Relaxed structures: CoAgCu

Shear strain was applied to CoAgCu between [11-20] and [0001]. The strain is the decrease of the right angle between them, in hundredths of a radian. Only the atoms relaxed in the strained cells.

CoAgCu (P3m1), +1.5% shear strain between [11-20] and [0001], spin-polarized, relaxed in PBEsol (VASP):
6
Lattice="1.3193 0.0099 2.2851 1.3193 0.0099 -2.2851 0.0968 12.908 0" pbc="T T T"
Ag 1.339 2.163 -0.762
Ag 1.387 8.617 -0.762
Cu 2.68 6.375 0
Cu 2.729 12.829 0
Co 1.355 4.409 0.762
Co 1.403 10.864 0.762

CoAgCu (P3m1), +3% shear strain between [11-20] and [0001], spin-polarized, relaxed in PBEsol (VASP):
6
Lattice="1.3193 0.0198 2.2851 1.3193 0.0198 -2.2851 0.1936 12.908 0" pbc="T T T"
Ag 1.358 2.173 -0.762
Ag 1.455 8.627 -0.762
Cu 2.722 6.395 0.001
Cu 2.819 12.849 0.001
Co 1.391 4.42 0.761
Co 1.488 10.874 0.761

CoAgCu (P3m1), +4.5% shear strain between [11-20] and [0001], spin-polarized, relaxed in PBEsol (VASP):
6
Lattice="1.3193 0.0297 2.2851 1.3193 0.0297 -2.2851 0.2904 12.908 0" pbc="T T T"
Ag 1.378 2.183 -0.763
Ag 1.523 8.637 -0.763
Cu 2.763 6.414 0.002
Cu 2.908 12.868 0.002
Co 1.427 4.43 0.761
Co 1.572 10.884 0.761
